Relaxed structures: Mg3ZnS2Te2

One point defect at a time was put into Mg3ZnS2Te2: Te vacancy; S interstitial. The perfect cell has 32 atoms. Its lattice was held, and the atoms relaxed.

Mg3ZnS2Te2 (Cmm2), relaxed in PBEsol (VASP):
{"group": "Cmm2", "cell": {"a": 8.405, "b": 8.522, "c": 5.895}, "sites": [["Mg", "2b", 0, 0.5, 0.9601], ["Mg", "4c", 0.25, 0.25, 0.5387], ["S", "4d", 0.2404, 0, 0.7546], ["Te", "4e", 0, 0.2451, 0.2396], ["Zn", "2a", 0, 0, 0.9741]]}

A neutral Te vacancy in Mg3ZnS2Te2 (Cmm2), 32-atom cell, relaxed in PBEsol (VASP):
31
Lattice="0 8.4046 -5.8951 0 8.4046 5.8951 8.5225 0 5.8951" pbc="T T T"
Te 2.191 4.201 -1.427
Te 2.191 12.608 -1.427
Te 2.342 8.405 -1.344
Zn 7.778 8.405 -0.095
Zn 0.112 8.405 0.104
Mg 4.824 8.405 0.103
Zn 4.251 4.237 0.197
Zn 4.251 12.572 0.197
Mg 0.035 4.196 0.281
Mg 0.035 12.613 0.281
S 4.31 6.27 1.446
S 8.481 6.374 1.438
S 8.481 10.436 1.438
S 4.31 10.539 1.446
S 0.005 6.426 1.467
S 0.005 10.384 1.467
Mg 2.089 2.052 2.711
Mg 2.173 6.389 2.748
Mg 2.173 10.42 2.748
Mg 2.089 14.757 2.711
Mg 6.42 6.247 2.752
Mg 6.42 10.562 2.752
Te 6.359 4.096 4.525
Te 6.459 8.405 4.497
Te 6.359 12.714 4.525
Te 1.767 8.405 4.577
Mg 4.141 8.405 6.03
S 4.273 6.264 7.346
S 4.273 10.546 7.346
Mg 6.401 6.341 8.605
Mg 6.401 10.468 8.605

A neutral S interstitial in Mg3ZnS2Te2 (Cmm2), 32-atom cell, relaxed in PBEsol (VASP):
33
Lattice="0 8.4046 -5.8951 0 8.4046 5.8951 8.5225 0 5.8951" pbc="T T T"
S 0.07 6.442 -4.444
S 0.157 10.233 -4.39
S 2.783 8.303 -1.981
Te 1.272 9.417 -0.059
Mg 4.193 8.455 0.05
Mg 0.063 3.833 0.138
Zn 4.316 4.172 0.121
Zn 4.388 12.563 0.109
Zn 0.074 16.759 0.082
Mg 0.179 12.751 0.195
S 4.263 6.255 1.273
S 4.52 10.572 1.402
S 4.294 14.536 1.41
S 0.093 10.9 1.793
Mg 6.372 6.177 2.525
Mg 2.186 6.3 2.594
Mg 2.388 10.531 2.674
Mg 2.189 14.722 2.707
Mg 2.296 1.968 2.762
Mg 6.578 10.405 2.756
Mg 6.31 14.527 2.811
Te 2.333 4.21 4.384
Te 6.428 4.159 4.4
Te 6.302 8.182 4.381
Te 2.128 8.388 4.378
Te 2.255 12.631 4.467
Te 6.463 12.456 4.565
Zn 8.191 7.447 5.923
Mg 4.213 8.319 6.142
S 4.316 10.544 7.245
S 8.457 5.844 7.463
Mg 6.367 10.446 8.583
Te 6.514 8.331 10.322
